Crystal record: Mn3Co3In2 (P-4m2)

Mn3Co3In2 was built from Mn3Co3Ga2 (P-4m2; itself made from Fe3Ga by substitution) by replacing Ga by In.

We optimised the atoms and lattice with plane-wave PBEsol in VASP, keeping the symmetry. For comparison we relaxed it with the machine-learned potential PET-OMat-S.

Computing times, on virtual CPUs of a shared server
Method | k-points | One run
PBEsol (VASP) | 10×10×5 | 2.9 min on 6 CPUs
PET-OMat-S | n/a | under 1 s on 1 CPU
One run is the wall time to compute the 8-atom cell from scratch, at fixed geometry with those k-points, plus any analysis of its bands, orbitals and charges, which differs between methods.

The density of states is a broadened average over interpolated bands, and can be 20% or more from the value at the Fermi level itself. The formation energy's elemental references include antiferromagnetic fcc Mn. The spins were started parallel, and another order may lie lower.

data_Mn3Co3In2
_symmetry_space_group_name_H-M 'P-4m2'
_symmetry_Int_Tables_number 115
_cell_length_a 3.765
_cell_length_b 3.765
_cell_length_c 7.656
_cell_angle_alpha 90
_cell_angle_beta 90
_cell_angle_gamma 90
loop_
_atom_site_label
_atom_site_fract_x
_atom_site_fract_y
_atom_site_fract_z
Mn1 0.5 0.5 0
Mn2 0 0.5 0.2575
Co1 0.5 0 0.2483
Co2 0.5 0.5 0.5
In1 0 0 0
In2 0 0 0.5

At 0 K, PET-OMat-S finds it unstable, with imaginary vibration in a supercell of 32 atoms (down to 50i cm⁻¹). In PBEsol it is unstable against its elements.

Property | PBEsol | PET-OMat-S
Formation energy (eV/atom) | 0.201 | 0.162
Spin moment per atom (μB) | 1.73 | n/a
Volume per atom (Å³) | 13.57 | 14.30
Bulk modulus (GPa) | n/a | 109
Density of states at E_F (states/eV per atom) | 0.73 | n/a

It has no band gap in PBEsol, and the states at the Fermi level are mainly Co d and Mn d.